Relaxed structures: ZrAl3

One point defect at a time was put into ZrAl3: Zr-on-Al antisite; Zr vacancy. The perfect cell has 32 atoms. Its lattice was held, and the atoms relaxed.

ZrAl3 (Pm-3m), relaxed in N12 (VASP):
{"group": "Pm-3m", "cell": {"a": 4.056}, "sites": [["Al", "3c", 0, 0.5, 0.5], ["Zr", "1a", 0, 0, 0]]}

A neutral Zr-on-Al antisite in ZrAl3 (Pm-3m), 32-atom cell, relaxed in r2SCAN (our DFT code):
{"group": "P4/mmm", "cell": {"a": 8.17, "c": 8.17}, "sites": [["Al", "1b", 0, 0, 0.5], ["Al", "1c", 0.5, 0.5, 0], ["Al", "1d", 0.5, 0.5, 0.5], ["Al", "2e", 0, 0.5, 0.5], ["Al", "2f", 0, 0.5, 0], ["Al", "8s", 0, 0.247, 0.2496], ["Al", "8t", 0.2476, 0.5, 0.2522], ["Zr", "1a", 0, 0, 0], ["Zr", "4j", 0.2584, 0.2584, 0], ["Zr", "4k", 0.2528, 0.2528, 0.5]]}

A neutral Zr-on-Al antisite in ZrAl3 (Pm-3m), 32-atom cell, relaxed in PBEsol (our DFT code):
{"group": "P4/mmm", "cell": {"a": 8.142, "c": 8.142}, "sites": [["Al", "1b", 0, 0, 0.5], ["Al", "1c", 0.5, 0.5, 0], ["Al", "1d", 0.5, 0.5, 0.5], ["Al", "2e", 0, 0.5, 0.5], ["Al", "2f", 0, 0.5, 0], ["Al", "8s", 0, 0.247, 0.2491], ["Al", "8t", 0.2477, 0.5, 0.2519], ["Zr", "1a", 0, 0, 0], ["Zr", "4j", 0.2581, 0.2581, 0], ["Zr", "4k", 0.2527, 0.2527, 0.5]]}

A neutral Zr-on-Al antisite in ZrAl3 (Pm-3m), 32-atom cell, relaxed in N12 (VASP):
{"group": "P4/mmm", "cell": {"a": 8.112, "c": 8.112}, "sites": [["Al", "1b", 0, 0, 0.5], ["Al", "1c", 0.5, 0.5, 0], ["Al", "1d", 0.5, 0.5, 0.5], ["Al", "2e", 0, 0.5, 0.5], ["Al", "2f", 0, 0.5, 0], ["Al", "8s", 0, 0.2492, 0.2499], ["Al", "8t", 0.2499, 0.5, 0.2521], ["Zr", "1a", 0, 0, 0], ["Zr", "4j", 0.2578, 0.2578, 0], ["Zr", "4k", 0.2528, 0.2528, 0.5]]}

A neutral Zr vacancy in ZrAl3 (Pm-3m), 32-atom cell, relaxed in r2SCAN (our DFT code):
{"group": "Pm-3m", "cell": {"a": 8.17}, "sites": [["Al", "12i", 0, 0.2438, 0.2438], ["Al", "12j", 0.2481, 0.2481, 0.5], ["Zr", "1b", 0.5, 0.5, 0.5], ["Zr", "3c", 0, 0.5, 0.5], ["Zr", "3d", 0, 0, 0.5]]}

A neutral Zr vacancy in ZrAl3 (Pm-3m), 32-atom cell, relaxed in PBEsol (our DFT code):
{"group": "Pm-3m", "cell": {"a": 8.142}, "sites": [["Al", "12i", 0, 0.2438, 0.2438], ["Al", "12j", 0.2482, 0.2482, 0.5], ["Zr", "1b", 0.5, 0.5, 0.5], ["Zr", "3c", 0, 0.5, 0.5], ["Zr", "3d", 0, 0, 0.5]]}

A neutral Zr vacancy in ZrAl3 (Pm-3m), 32-atom cell, relaxed in LDA (VASP):
{"group": "Pm-3m", "cell": {"a": 8.089}, "sites": [["Al", "12i", 0, 0.2438, 0.2438], ["Al", "12j", 0.2482, 0.2482, 0.5], ["Zr", "1b", 0.5, 0.5, 0.5], ["Zr", "3c", 0, 0.5, 0.5], ["Zr", "3d", 0, 0, 0.5]]}

A neutral Zr vacancy in ZrAl3 (Pm-3m), 32-atom cell, relaxed in N12 (VASP):
{"group": "Pm-3m", "cell": {"a": 8.112}, "sites": [["Al", "12i", 0, 0.2446, 0.2446], ["Al", "12j", 0.2479, 0.2479, 0.5], ["Zr", "1b", 0.5, 0.5, 0.5], ["Zr", "3c", 0, 0.5, 0.5], ["Zr", "3d", 0, 0, 0.5]]}
